Relaxed structures: In4GaTe5

Films of In4GaTe5 were cut with (001), (010) or (100) faces. Each has the bulk's composition, and bare surfaces. Indices refer to the conventional cell of the ordered crystal (Immm). On the cubic axes of the simpler crystal in which Ga and In aren't told apart, (001) is of the type {110}, (010) is of the type {100} and (100) is of the type {110}. The in-plane lattice was held at the bulk's, and all atoms relaxed.

The (001) surface of In4GaTe5 (Immm), 10.8 Å film, relaxed in r2SCAN:
10
Lattice="6.2173 0 0 0 4.3299 0 0 0 21.6741" pbc="T T F"
Te 0 2.165 6.498
In 3.109 2.165 6.676
In 0 0 8.56
Te 3.109 0 8.762
Te 0 2.165 10.837
Ga 3.109 2.165 10.837
Te 3.109 0 12.912
In 0 0 13.115
In 3.109 2.165 14.998
Te 0 2.165 15.176

The (001) surface of In4GaTe5 (Immm), 10.8 Å film, relaxed in PBEsol:
10
Lattice="6.1309 0 0 0 4.2849 0 0 0 21.6741" pbc="T T F"
Te 0 2.142 6.518
In 3.065 2.142 6.728
In 0 0 8.583
Te 3.065 0 8.805
Te 0 2.142 10.837
Ga 3.065 2.142 10.837
Te 3.065 0 12.869
In 0 0 13.091
In 3.065 2.142 14.946
Te 0 2.142 15.157

The (100) surface of In4GaTe5 (Immm), 8.6 Å film, relaxed in r2SCAN:
40
Lattice="21.7956 0 0 0 6.2173 0 0 0 19.4274" pbc="T T F"
Te 2.186 0 5.653
Te 19.61 0 5.653
In 2.191 3.109 6.178
In 19.605 3.109 6.178
Te 6.655 0 6.471
Te 15.141 0 6.471
In 6.734 3.109 6.83
In 15.061 3.109 6.83
Te 10.898 0 6.906
Ga 10.898 3.109 7.33
Ga 0 0 7.546
In 4.053 0 7.876
In 17.743 0 7.876
Te 0 3.109 8.194
Te 4.24 3.109 8.433
Te 17.556 3.109 8.433
In 8.637 0 8.725
In 13.159 0 8.725
Te 8.689 3.109 9.083
Te 13.107 3.109 9.083
Te 2.209 0 10.345
Te 19.587 0 10.345
In 2.261 3.109 10.703
In 19.535 3.109 10.703
Te 6.658 0 10.995
Te 15.138 0 10.995
Te 10.898 0 11.233
In 6.845 3.109 11.551
In 14.951 3.109 11.551
Ga 10.898 3.109 11.882
Ga 0 0 12.098
Te 0 3.109 12.521
In 4.164 0 12.597
In 17.632 0 12.597
Te 4.243 3.109 12.957
Te 17.552 3.109 12.957
In 8.707 0 13.249
In 13.089 0 13.249
Te 8.712 3.109 13.775
Te 13.084 3.109 13.775

The (100) surface of In4GaTe5 (Immm), 8.6 Å film, relaxed in PBEsol (doubtful: this method may have relaxed the cell to another structure than the given one):
40
Lattice="21.5547 0 0 0 6.1309 0 0 0 19.4274" pbc="T T F"
Te 2.065 0 6.17
Te 6.453 0 6.25
Te 15.102 0 6.25
Te 19.49 0 6.17
Te 10.777 0 6.348
In 2.154 3.065 6.723
In 19.401 3.065 6.723
In 6.528 3.065 6.781
In 15.027 3.065 6.781
Ga 10.777 3.065 6.912
Ga 0 0 8.152
In 4.201 0 8.206
In 17.353 0 8.206
In 8.602 0 8.301
In 12.953 0 8.301
Te 0 3.065 8.732
Te 4.318 3.065 8.767
Te 8.693 3.065 8.797
Te 12.862 3.065 8.797
Te 17.236 3.065 8.767
Te 2.084 0 10.63
Te 19.47 0 10.63
Te 6.459 0 10.66
Te 10.777 0 10.695
Te 15.096 0 10.66
In 2.175 3.065 11.127
In 19.379 3.065 11.127
In 6.576 3.065 11.222
In 14.979 3.065 11.222
Ga 10.777 3.065 11.275
Ga 0 0 12.515
In 4.25 0 12.646
In 17.305 0 12.646
In 8.624 0 12.705
In 12.931 0 12.705
Te 0 3.065 13.079
Te 4.325 3.065 13.177
Te 17.23 3.065 13.177
Te 8.713 3.065 13.257
Te 12.842 3.065 13.257
